Pt4Si5 (I4/mmm)

This crystal was built from Pt4Ni5 (I4/mmm) by replacing Ni by Si.

Structure relaxed by PBEsol in the program VASP. Relaxed separately: the machine-learned potential MACE-MPA-0.

Computing times, on virtual CPUs of a shared Intel Xeon server
Method | k-points | One run
PBEsol (VASP) | 9×9×9 | 84 s on 2 CPUs
r2SCAN (VASP) | 9×9×9 | 5 min on 4 CPUs
MACE-MPA-0 | n/a | under 1 s on 1 CPU
One run is the wall time to compute the 9-atom cell from scratch, at fixed geometry with those k-points, plus any analysis of its bands, orbitals and charges, which differs between methods.

A machine-learned potential finds that this structure, once disturbed, distorts and gains at least 312 meV per atom. The density of states is a broadened average over interpolated bands, and can be 20% or more from the value at the Fermi level itself.

data_Pt4Si5
_symmetry_space_group_name_H-M 'I4/mmm'
_symmetry_Int_Tables_number 139
_cell_length_a 7.963
_cell_length_b 7.963
_cell_length_c 4.088
_cell_angle_alpha 90
_cell_angle_beta 90
_cell_angle_gamma 90
loop_
_atom_site_label
_atom_site_fract_x
_atom_site_fract_y
_atom_site_fract_z
Si1 0 0 0
Si2 0.3283 0.3283 0
Pt1 0 0.3088 0

Property | Method and value
Formation energy (eV/atom) | PBEsol gives −0.114, MACE-MPA-0 gives −0.083
Volume per atom (Å³) | PBEsol gives 14.40, MACE-MPA-0 gives 14.62
Density of states at E_F (states/eV per atom) | PBEsol gives 0.50

It has no band gap in PBEsol.

At 0 K, MACE-MPA-0 finds it unstable against strain.